Relaxed structures: PtAl

The amount of Ga in PtAl was varied, by putting it in place of one Al atom in cells of 32, 16 and 8 atoms. In each cell the atoms and the lattice relaxed.

Ga substituting for Al in PtAl (P213), 6.25% Ga, relaxed in PBE:
{"group": "R3", "cell": {"a": 13.911, "c": 8.522}, "sites": [["Al", "9b", 0.0001, 0.5003, 0.6556], ["Al", "9b", 0.0521, 0.854, 0.4474], ["Al", "9b", 0.0521, 0.3541, 0.448], ["Al", "9b", 0.1354, 0.1147, 0.1151], ["Al", "9b", 0.1461, 0.6984, 0.4483], ["Ga", "3a", 0, 0, 0.657], ["Pt", "3a", 0, 0, 0.3451], ["Pt", "9b", 0.0007, 0.5005, 0.3454], ["Pt", "9b", 0.0196, 0.6347, 0.8845], ["Pt", "9b", 0.0198, 0.1358, 0.8867], ["Pt", "9b", 0.0315, 0.2179, 0.2181], ["Pt", "9b", 0.1849, 0.4663, 0.217]]}

Ga substituting for Al in PtAl (P213), 12.5% Ga, relaxed in PBE:
{"group": "R3", "cell": {"a": 6.96, "c": 17.063}, "sites": [["Al", "3a", 0, 0, 0.4223], ["Al", "9b", 0.0412, 0.7714, 0.1925], ["Al", "9b", 0.0417, 0.771, 0.6928], ["Ga", "3a", 0, 0, 0.9217], ["Pt", "3a", 0, 0, 0.0776], ["Pt", "3a", 0, 0, 0.5775], ["Pt", "9b", 0.1021, 0.395, 0.4736], ["Pt", "9b", 0.1029, 0.4003, 0.9747]]}

Ga substituting for Al in PtAl (P213), 25% Ga, relaxed in PBE:
{"group": "R3", "cell": {"a": 6.965, "c": 8.549}, "sites": [["Al", "9b", 0.0416, 0.2698, 0.6147], ["Ga", "3a", 0, 0, 0.1559], ["Pt", "3a", 0, 0, 0.8446], ["Pt", "9b", 0.1018, 0.7032, 0.0518]]}
